Relaxed structures: Hf2ZrTiN4

In Hf2ZrTiN4, every Ti atom was replaced by V, Nb or Mo. Each began in the structure of Hf2ZrTiN4, and the atoms and the lattice relaxed within its symmetry.

Hf2ZrTiN4 (Pmmm), relaxed in r2SCAN+D3(BJ):
{"group": "Pmmm", "cell": {"a": 3.155, "b": 4.472, "c": 6.309}, "sites": [["Hf", "2t", 0.5, 0.5, 0.2446], ["N", "1e", 0, 0.5, 0], ["N", "1g", 0, 0.5, 0.5], ["N", "2s", 0.5, 0, 0.2387], ["Ti", "1a", 0, 0, 0], ["Zr", "1c", 0, 0, 0.5]]}

Hf2ZrVN4 (Pmmm), spin-polarized, relaxed in r2SCAN+D3(BJ):
{"group": "Pmmm", "cell": {"a": 3.183, "b": 4.474, "c": 6.265}, "sites": [["Hf", "2t", 0.5, 0.5, 0.2436], ["N", "1e", 0, 0.5, 0], ["N", "1g", 0, 0.5, 0.5], ["N", "2s", 0.5, 0, 0.2421], ["V", "1a", 0, 0, 0], ["Zr", "1c", 0, 0, 0.5]]}

Hf2ZrNbN4 (Pmmm), relaxed in r2SCAN+D3(BJ):
{"group": "Pmmm", "cell": {"a": 3.18, "b": 4.499, "c": 6.363}, "sites": [["Hf", "2t", 0.5, 0.5, 0.2446], ["N", "1e", 0, 0.5, 0], ["N", "1g", 0, 0.5, 0.5], ["N", "2s", 0.5, 0, 0.2504], ["Nb", "1a", 0, 0, 0], ["Zr", "1c", 0, 0, 0.5]]}

Hf2ZrNbN4 (Pmmm), relaxed in HSE06:
{"group": "Pmmm", "cell": {"a": 3.189, "b": 4.496, "c": 6.347}, "sites": [["Hf", "2t", 0.5, 0.5, 0.2439], ["N", "1e", 0, 0.5, 0], ["N", "1g", 0, 0.5, 0.5], ["N", "2s", 0.5, 0, 0.2521], ["Nb", "1a", 0, 0, 0], ["Zr", "1c", 0, 0, 0.5]]}

Hf2ZrMoN4 (Pmmm), unstable to distortion according to a learned potential, relaxed in PBEsol:
{"group": "Pmmm", "cell": {"a": 3.158, "b": 4.488, "c": 6.276}, "sites": [["Hf", "2t", 0.5, 0.5, 0.2429], ["Mo", "1a", 0, 0, 0], ["N", "1e", 0, 0.5, 0], ["N", "1g", 0, 0.5, 0.5], ["N", "2s", 0.5, 0, 0.2483], ["Zr", "1c", 0, 0, 0.5]]}

Hf2ZrMoN4 (Pmmm), unstable to distortion according to a learned potential, relaxed in r2SCAN+D3(BJ):
{"group": "Pmmm", "cell": {"a": 3.17, "b": 4.508, "c": 6.297}, "sites": [["Hf", "2t", 0.5, 0.5, 0.2406], ["Mo", "1a", 0, 0, 0], ["N", "1e", 0, 0.5, 0], ["N", "1g", 0, 0.5, 0.5], ["N", "2s", 0.5, 0, 0.252], ["Zr", "1c", 0, 0, 0.5]]}

Hf2ZrMoN4 (Pmmm), unstable to distortion according to a learned potential, relaxed in HSE06:
{"group": "Pmmm", "cell": {"a": 3.167, "b": 4.519, "c": 6.296}, "sites": [["Hf", "2t", 0.5, 0.5, 0.238], ["Mo", "1a", 0, 0, 0], ["N", "1e", 0, 0.5, 0], ["N", "1g", 0, 0.5, 0.5], ["N", "2s", 0.5, 0, 0.2546], ["Zr", "1c", 0, 0, 0.5]]}

Hf2ZrVN4 (Pmmm), held on the lattice of Hf2ZrTiN4, spin-polarized, relaxed in r2SCAN+D3(BJ):
{"group": "Pmmm", "cell": {"a": 3.154, "b": 4.472, "c": 6.309}, "sites": [["Hf", "2t", 0.5, 0.5, 0.2435], ["N", "1e", 0, 0.5, 0], ["N", "1g", 0, 0.5, 0.5], ["N", "2s", 0.5, 0, 0.2418], ["V", "1a", 0, 0, 0], ["Zr", "1c", 0, 0, 0.5]]}
